Relaxed structures: ZrMoP

In ZrMoP, every Mo atom was replaced by V or Ta. Each began in the structure of ZrMoP, and the atoms and the lattice relaxed within its symmetry.

ZrMoP (P-62m), relaxed in PBEsol (our DFT code):
{"group": "P-62m", "cell": {"a": 6.884, "c": 3.418}, "sites": [["Mo", "3g", 0, 0.7484, 0.5], ["P", "1a", 0, 0, 0], ["P", "2d", "1/3", "2/3", 0.5], ["Zr", "3f", 0, 0.4043, 0]]}

ZrMoP (P-62m), relaxed in AM05 (VASP):
{"group": "P-62m", "cell": {"a": 6.877, "c": 3.411}, "sites": [["Mo", "3g", 0, 0.7485, 0.5], ["P", "1a", 0, 0, 0], ["P", "2d", "1/3", "2/3", 0.5], ["Zr", "3f", 0, 0.4043, 0]]}

ZrMoP (P-62m), relaxed in r2SCAN (our DFT code):
{"group": "P-62m", "cell": {"a": 6.938, "c": 3.446}, "sites": [["Mo", "3g", 0, 0.7485, 0.5], ["P", "1a", 0, 0, 0], ["P", "2d", "1/3", "2/3", 0.5], ["Zr", "3f", 0, 0.4033, 0]]}

ZrMoP (P-62m), relaxed in rMS-RPBEl (VASP):
{"group": "P-62m", "cell": {"a": 6.933, "c": 3.444}, "sites": [["Mo", "3g", 0, 0.7487, 0.5], ["P", "1a", 0, 0, 0], ["P", "2d", "1/3", "2/3", 0.5], ["Zr", "3f", 0, 0.4034, 0]]}

ZrMoP (P-62m), relaxed in HSE06 (our DFT code):
{"group": "P-62m", "cell": {"a": 6.905, "c": 3.424}, "sites": [["Mo", "3g", 0, 0.7479, 0.5], ["P", "1a", 0, 0, 0], ["P", "2d", "1/3", "2/3", 0.5], ["Zr", "3f", 0, 0.402, 0]]}

ZrMoP (P-62m), relaxed in LDA (SIESTA):
{"group": "P-62m", "cell": {"a": 6.854, "c": 3.405}, "sites": [["Mo", "3g", 0, 0.748, 0.5], ["P", "1a", 0, 0, 0], ["P", "2d", "1/3", "2/3", 0.5], ["Zr", "3f", 0, 0.4045, 0]]}

ZrVP (P-62m), spin-polarized, relaxed in AM05 (VASP):
{"group": "P-62m", "cell": {"a": 6.662, "c": 3.494}, "sites": [["P", "1a", 0, 0, 0], ["P", "2d", "1/3", "2/3", 0.5], ["V", "3g", 0, 0.7536, 0.5], ["Zr", "3f", 0, 0.4083, 0]]}

ZrVP (P-62m), spin-polarized, relaxed in r2SCAN (our DFT code) (doubtful):
{"group": "P-62m", "cell": {"a": 6.76, "c": 3.531}, "sites": [["P", "1a", 0, 0, 0], ["P", "2d", "1/3", "2/3", 0.5], ["V", "3g", 0, 0.7522, 0.5], ["Zr", "3f", 0, 0.4059, 0]]}

ZrVP (P-62m), spin-polarized, relaxed in rMS-RPBEl (VASP) (doubtful):
{"group": "P-62m", "cell": {"a": 6.761, "c": 3.53}, "sites": [["P", "1a", 0, 0, 0], ["P", "2d", "1/3", "2/3", 0.5], ["V", "3g", 0, 0.7513, 0.5], ["Zr", "3f", 0, 0.406, 0]]}

ZrVP (P-62m), spin-polarized, relaxed in HSE06 (our DFT code) (doubtful):
{"group": "P-62m", "cell": {"a": 6.761, "c": 3.512}, "sites": [["P", "1a", 0, 0, 0], ["P", "2d", "1/3", "2/3", 0.5], ["V", "3g", 0, 0.7511, 0.5], ["Zr", "3f", 0, 0.4053, 0]]}

ZrTaP (P-62m), relaxed in AM05 (VASP):
{"group": "P-62m", "cell": {"a": 6.983, "c": 3.505}, "sites": [["P", "1a", 0, 0, 0], ["P", "2d", "1/3", "2/3", 0.5], ["Ta", "3g", 0, 0.7468, 0.5], ["Zr", "3f", 0, 0.4078, 0]]}

ZrTaP (P-62m), relaxed in r2SCAN (our DFT code):
{"group": "P-62m", "cell": {"a": 7.04, "c": 3.54}, "sites": [["P", "1a", 0, 0, 0], ["P", "2d", "1/3", "2/3", 0.5], ["Ta", "3g", 0, 0.7475, 0.5], ["Zr", "3f", 0, 0.4077, 0]]}

ZrTaP (P-62m), relaxed in rMS-RPBEl (VASP):
{"group": "P-62m", "cell": {"a": 7.031, "c": 3.538}, "sites": [["P", "1a", 0, 0, 0], ["P", "2d", "1/3", "2/3", 0.5], ["Ta", "3g", 0, 0.7475, 0.5], ["Zr", "3f", 0, 0.4076, 0]]}

ZrTaP (P-62m), relaxed in HSE06 (our DFT code):
{"group": "P-62m", "cell": {"a": 7.016, "c": 3.53}, "sites": [["P", "1a", 0, 0, 0], ["P", "2d", "1/3", "2/3", 0.5], ["Ta", "3g", 0, 0.7473, 0.5], ["Zr", "3f", 0, 0.4078, 0]]}

ZrTaP (P-62m), relaxed in LDA (SIESTA):
{"group": "P-62m", "cell": {"a": 6.942, "c": 3.492}, "sites": [["P", "1a", 0, 0, 0], ["P", "2d", "1/3", "2/3", 0.5], ["Ta", "3g", 0, 0.7466, 0.5], ["Zr", "3f", 0, 0.4082, 0]]}

ZrVP (P-62m), held on the lattice of ZrMoP, spin-polarized, relaxed in PBEsol (our DFT code):
{"group": "P-62m", "cell": {"a": 6.884, "c": 3.418}, "sites": [["P", "1a", 0, 0, 0], ["P", "2d", "1/3", "2/3", 0.5], ["V", "3g", 0, 0.7524, 0.5], ["Zr", "3f", 0, 0.4054, 0]]}

ZrVP (P-62m), held on the lattice of ZrMoP, spin-polarized, relaxed in AM05 (VASP) (doubtful):
{"group": "P-62m", "cell": {"a": 6.876, "c": 3.411}, "sites": [["P", "1a", 0, 0, 0], ["P", "2d", "1/3", "2/3", 0.5], ["V", "3g", 0, 0.7526, 0.5], ["Zr", "3f", 0, 0.4056, 0]]}

ZrVP (P-62m), held on the lattice of ZrMoP, spin-polarized, relaxed in r2SCAN (our DFT code) (doubtful):
{"group": "P-62m", "cell": {"a": 6.938, "c": 3.446}, "sites": [["P", "1a", 0, 0, 0], ["P", "2d", "1/3", "2/3", 0.5], ["V", "3g", 0, 0.7512, 0.5], ["Zr", "3f", 0, 0.4045, 0]]}

ZrVP (P-62m), held on the lattice of ZrMoP, spin-polarized, relaxed in rMS-RPBEl (VASP) (doubtful):
{"group": "P-62m", "cell": {"a": 6.934, "c": 3.444}, "sites": [["P", "1a", 0, 0, 0], ["P", "2d", "1/3", "2/3", 0.5], ["V", "3g", 0, 0.7507, 0.5], ["Zr", "3f", 0, 0.4046, 0]]}

ZrVP (P-62m), held on the lattice of ZrMoP, spin-polarized, relaxed in HSE06 (our DFT code) (doubtful):
{"group": "P-62m", "cell": {"a": 6.905, "c": 3.424}, "sites": [["P", "1a", 0, 0, 0], ["P", "2d", "1/3", "2/3", 0.5], ["V", "3g", 0, 0.7506, 0.5], ["Zr", "3f", 0, 0.4045, 0]]}
